Relaxed structures: MgB2

In MgB2, every Mg atom was replaced by Sc, Ti or Hf. Each began in the structure of MgB2, and the atoms and the lattice relaxed within its symmetry.

TiB2 (P6/mmm), held on the lattice of MgB2, relaxed in PBEsol (VASP):
{"group": "P6/mmm", "cell": {"a": 3.066, "c": 3.489}, "sites": [["B", "2d", "1/3", "2/3", 0.5], ["Ti", "1a", 0, 0, 0]]}

TiB2 (P6/mmm), held on the lattice of MgB2, relaxed in PBE (ABINIT):
{"group": "P6/mmm", "cell": {"a": 3.077, "c": 3.522}, "sites": [["B", "2d", "1/3", "2/3", 0.5], ["Ti", "1a", 0, 0, 0]]}
